Relaxed structures: Be3MgSeTe3

A uniaxial stress strained Be3MgSeTe3 along [0001]. Positive strain is tensile. Indices refer to the conventional cell of the ordered crystal (R3m). The atoms and the rest of the lattice relaxed, so that the only stress is the imposed one.

Be3MgSeTe3 (R3m), relaxed in HSE06:
{"group": "R3m", "cell": {"a": 4.013, "c": 40.371}, "sites": [["Be", "3a", 0, 0, 0.0068], ["Be", "3a", 0, 0, 0.4914], ["Be", "3a", 0, 0, 0.754], ["Mg", "3a", 0, 0, 0.2508], ["Se", "3a", 0, 0, 0.8089], ["Te", "3a", 0, 0, 0.0669], ["Te", "3a", 0, 0, 0.3198], ["Te", "3a", 0, 0, 0.5514]]}

Be3MgSeTe3 (R3m), relaxed in r2SCAN+rVV10+SOC:
{"group": "R3m", "cell": {"a": 4.014, "c": 40.357}, "sites": [["Be", "3a", 0, 0, 0.0067], ["Be", "3a", 0, 0, 0.4915], ["Be", "3a", 0, 0, 0.754], ["Mg", "3a", 0, 0, 0.2508], ["Se", "3a", 0, 0, 0.809], ["Te", "3a", 0, 0, 0.0668], ["Te", "3a", 0, 0, 0.3196], ["Te", "3a", 0, 0, 0.5515]]}

Be3MgSeTe3 (R3m), -0.8% uniaxial strain along [0001], relaxed in HSE06:
{"group": "R3m", "cell": {"a": 4.02, "c": 40.048}, "sites": [["Be", "3a", 0, 0, 0.0066], ["Be", "3a", 0, 0, 0.4914], ["Be", "3a", 0, 0, 0.7539], ["Mg", "3a", 0, 0, 0.2507], ["Se", "3a", 0, 0, 0.8091], ["Te", "3a", 0, 0, 0.0669], ["Te", "3a", 0, 0, 0.3199], ["Te", "3a", 0, 0, 0.5515]]}

Be3MgSeTe3 (R3m), -0.8% uniaxial strain along [0001], relaxed in PBEsol:
{"group": "R3m", "cell": {"a": 3.997, "c": 39.952}, "sites": [["Be", "3a", 0, 0, 0.2461], ["Be", "3a", 0, 0, 0.5089], ["Be", "3a", 0, 0, 0.9932], ["Mg", "3a", 0, 0, 0.7491], ["Se", "3a", 0, 0, 0.1909], ["Te", "3a", 0, 0, 0.4489], ["Te", "3a", 0, 0, 0.6798], ["Te", "3a", 0, 0, 0.933]]}

Be3MgSeTe3 (R3m), -0.8% uniaxial strain along [0001], relaxed in r2SCAN:
{"group": "R3m", "cell": {"a": 4.038, "c": 40.135}, "sites": [["Be", "3a", 0, 0, 0.0065], ["Be", "3a", 0, 0, 0.4916], ["Be", "3a", 0, 0, 0.7539], ["Mg", "3a", 0, 0, 0.2506], ["Se", "3a", 0, 0, 0.8091], ["Te", "3a", 0, 0, 0.0669], ["Te", "3a", 0, 0, 0.3196], ["Te", "3a", 0, 0, 0.5518]]}

Be3MgSeTe3 (R3m), -1.6% uniaxial strain along [0001], relaxed in HSE06:
{"group": "R3m", "cell": {"a": 4.027, "c": 39.725}, "sites": [["Be", "3a", 0, 0, 0.0065], ["Be", "3a", 0, 0, 0.4913], ["Be", "3a", 0, 0, 0.7537], ["Mg", "3a", 0, 0, 0.2507], ["Se", "3a", 0, 0, 0.8092], ["Te", "3a", 0, 0, 0.067], ["Te", "3a", 0, 0, 0.32], ["Te", "3a", 0, 0, 0.5517]]}

Be3MgSeTe3 (R3m), -1.6% uniaxial strain along [0001], relaxed in PBEsol:
{"group": "R3m", "cell": {"a": 4.005, "c": 39.63}, "sites": [["Be", "3a", 0, 0, 0.2462], ["Be", "3a", 0, 0, 0.509], ["Be", "3a", 0, 0, 0.9934], ["Mg", "3a", 0, 0, 0.7491], ["Se", "3a", 0, 0, 0.1908], ["Te", "3a", 0, 0, 0.4487], ["Te", "3a", 0, 0, 0.6798], ["Te", "3a", 0, 0, 0.9329]]}

Be3MgSeTe3 (R3m), -1.6% uniaxial strain along [0001], relaxed in r2SCAN:
{"group": "R3m", "cell": {"a": 4.046, "c": 39.811}, "sites": [["Be", "3a", 0, 0, 0.2462], ["Be", "3a", 0, 0, 0.5085], ["Be", "3a", 0, 0, 0.9937], ["Mg", "3a", 0, 0, 0.7495], ["Se", "3a", 0, 0, 0.1907], ["Te", "3a", 0, 0, 0.4481], ["Te", "3a", 0, 0, 0.6803], ["Te", "3a", 0, 0, 0.933]]}

Be3MgSeTe3 (R3m), -2.4% uniaxial strain along [0001], relaxed in HSE06:
{"group": "R3m", "cell": {"a": 4.035, "c": 39.402}, "sites": [["Be", "3a", 0, 0, 0.0063], ["Be", "3a", 0, 0, 0.4912], ["Be", "3a", 0, 0, 0.7536], ["Mg", "3a", 0, 0, 0.2506], ["Se", "3a", 0, 0, 0.8093], ["Te", "3a", 0, 0, 0.0671], ["Te", "3a", 0, 0, 0.3201], ["Te", "3a", 0, 0, 0.5518]]}

Be3MgSeTe3 (R3m), -2.4% uniaxial strain along [0001], relaxed in PBEsol:
{"group": "R3m", "cell": {"a": 4.013, "c": 39.307}, "sites": [["Be", "3a", 0, 0, 0.0064], ["Be", "3a", 0, 0, 0.4909], ["Be", "3a", 0, 0, 0.7536], ["Mg", "3a", 0, 0, 0.2508], ["Se", "3a", 0, 0, 0.8093], ["Te", "3a", 0, 0, 0.0672], ["Te", "3a", 0, 0, 0.3203], ["Te", "3a", 0, 0, 0.5514]]}

Be3MgSeTe3 (R3m), -2.4% uniaxial strain along [0001], relaxed in r2SCAN:
{"group": "R3m", "cell": {"a": 4.054, "c": 39.487}, "sites": [["Be", "3a", 0, 0, 0.0062], ["Be", "3a", 0, 0, 0.4914], ["Be", "3a", 0, 0, 0.7537], ["Mg", "3a", 0, 0, 0.2505], ["Se", "3a", 0, 0, 0.8094], ["Te", "3a", 0, 0, 0.0671], ["Te", "3a", 0, 0, 0.3198], ["Te", "3a", 0, 0, 0.552]]}

Be3MgSeTe3 (R3m), -2.4% uniaxial strain along [0001], relaxed in r2SCAN+rVV10+SOC:
{"group": "R3m", "cell": {"a": 4.037, "c": 39.389}, "sites": [["Be", "3a", 0, 0, 0.0062], ["Be", "3a", 0, 0, 0.4913], ["Be", "3a", 0, 0, 0.7537], ["Mg", "3a", 0, 0, 0.2506], ["Se", "3a", 0, 0, 0.8094], ["Te", "3a", 0, 0, 0.0671], ["Te", "3a", 0, 0, 0.3198], ["Te", "3a", 0, 0, 0.552]]}

Be3MgSeTe3 (R3m), -2.4% uniaxial strain along [0001], other dimensions held, relaxed in HSE06:
{"group": "R3m", "cell": {"a": 4.013, "c": 39.402}, "sites": [["Be", "3a", 0, 0, 0.0064], ["Be", "3a", 0, 0, 0.4912], ["Be", "3a", 0, 0, 0.7537], ["Mg", "3a", 0, 0, 0.2507], ["Se", "3a", 0, 0, 0.8093], ["Te", "3a", 0, 0, 0.0671], ["Te", "3a", 0, 0, 0.32], ["Te", "3a", 0, 0, 0.5517]]}

Be3MgSeTe3 (R3m), -2.4% uniaxial strain along [0001], other dimensions held, relaxed in PBEsol:
{"group": "R3m", "cell": {"a": 3.99, "c": 39.307}, "sites": [["Be", "3a", 0, 0, 0.0065], ["Be", "3a", 0, 0, 0.4908], ["Be", "3a", 0, 0, 0.7537], ["Mg", "3a", 0, 0, 0.251], ["Se", "3a", 0, 0, 0.8093], ["Te", "3a", 0, 0, 0.0672], ["Te", "3a", 0, 0, 0.3203], ["Te", "3a", 0, 0, 0.5513]]}

Be3MgSeTe3 (R3m), -2.4% uniaxial strain along [0001], other dimensions held, relaxed in r2SCAN:
{"group": "R3m", "cell": {"a": 4.031, "c": 39.487}, "sites": [["Be", "3a", 0, 0, 0.0062], ["Be", "3a", 0, 0, 0.4914], ["Be", "3a", 0, 0, 0.7537], ["Mg", "3a", 0, 0, 0.2506], ["Se", "3a", 0, 0, 0.8094], ["Te", "3a", 0, 0, 0.067], ["Te", "3a", 0, 0, 0.3198], ["Te", "3a", 0, 0, 0.5519]]}
